Relaxed structures: PdGa2F8

Hydrostatic pressure was applied to PdGa2F8. The atoms and the lattice relaxed at each pressure.

PdGa2F8 (C2/m), unstable to distortion according to a learned potential, relaxed in r2SCAN+rVV10 (VASP):
{"group": "C2/m", "cell": {"a": 11.196, "b": 5.163, "c": 4.734, "beta": 112.72}, "sites": [["F", "4i", 0.1011, 0.5, 0.9404], ["F", "4i", 0.1696, 0, 0.976], ["F", "8j", 0.1393, 0.2444, 0.4576], ["Ga", "4i", 0.2331, 0.5, 0.3009], ["Pd", "2a", 0, 0, 0]]}

PdGa2F8 (C2/m), at 1 GPa, relaxed in r2SCAN+rVV10 (VASP):
{"group": "C2/m", "cell": {"a": 11.152, "b": 5.138, "c": 4.7, "beta": 112.86}, "sites": [["F", "4i", 0.0993, 0.5, 0.9355], ["F", "4i", 0.1711, 0, 0.9811], ["F", "8j", 0.1389, 0.2449, 0.4594], ["Ga", "4i", 0.2321, 0.5, 0.299], ["Pd", "2a", 0, 0, 0]]}

PdGa2F8 (C2/m), at 1 GPa, relaxed in rev-vdW-DF2 (VASP):
{"group": "C2/m", "cell": {"a": 11.264, "b": 5.236, "c": 4.788, "beta": 113.09}, "sites": [["F", "4i", 0.1023, 0.5, 0.9429], ["F", "4i", 0.169, 0, 0.976], ["F", "8j", 0.1385, 0.2446, 0.4579], ["Ga", "4i", 0.2342, 0.5, 0.3032], ["Pd", "2a", 0, 0, 0]]}

PdGa2F8 (C2/m), at 2 GPa, relaxed in r2SCAN+rVV10 (VASP):
{"group": "C2/m", "cell": {"a": 11.109, "b": 5.115, "c": 4.671, "beta": 112.96}, "sites": [["F", "4i", 0.0977, 0.5, 0.9312], ["F", "4i", 0.1724, 0, 0.9855], ["F", "8j", 0.1385, 0.2453, 0.4609], ["Ga", "4i", 0.2312, 0.5, 0.2971], ["Pd", "2a", 0, 0, 0]]}

PdGa2F8 (C2/m), at 2 GPa, relaxed in rev-vdW-DF2 (VASP):
{"group": "C2/m", "cell": {"a": 11.213, "b": 5.206, "c": 4.751, "beta": 113.25}, "sites": [["F", "4i", 0.1002, 0.5, 0.937], ["F", "4i", 0.1707, 0, 0.9814], ["F", "8j", 0.1381, 0.2451, 0.4596], ["Ga", "4i", 0.2329, 0.5, 0.3008], ["Pd", "2a", 0, 0, 0]]}

PdGa2F8 (C2/m), at 4 GPa, relaxed in r2SCAN+rVV10 (VASP):
{"group": "C2/m", "cell": {"a": 11.031, "b": 5.07, "c": 4.624, "beta": 113.17}, "sites": [["F", "4i", 0.095, 0.5, 0.9238], ["F", "4i", 0.1745, 0, 0.9924], ["F", "8j", 0.1378, 0.2459, 0.4633], ["Ga", "4i", 0.2296, 0.5, 0.2942], ["Pd", "2a", 0, 0, 0]]}

PdGa2F8 (C2/m), at 4 GPa, relaxed in rev-vdW-DF2 (VASP):
{"group": "C2/m", "cell": {"a": 11.122, "b": 5.154, "c": 4.691, "beta": 113.49}, "sites": [["F", "4i", 0.0969, 0.5, 0.9277], ["F", "4i", 0.1733, 0, 0.9898], ["F", "8j", 0.1374, 0.2458, 0.4624], ["Ga", "4i", 0.2308, 0.5, 0.297], ["Pd", "2a", 0, 0, 0]]}
